Relaxed structures: SrCa4

In SrCa4, a fraction x of the Sr atoms was replaced by Ba. Every composition used one cell of 10 atoms with 2 of these sites, and the atoms and the lattice relaxed.

SrCa4 (I4/m), relaxed in PBEsol:
{"group": "I4/m", "cell": {"a": 8.723, "c": 5.609}, "sites": [["Ca", "8h", 0.0971, 0.6975, 0], ["Sr", "2b", 0, 0, 0.5]]}

BaCa4 (I4/m), relaxed in PBEsol:
{"group": "I4/m", "cell": {"a": 8.804, "c": 5.664}, "sites": [["Ba", "2b", 0, 0, 0.5], ["Ca", "8h", 0.0952, 0.6961, 0]]}
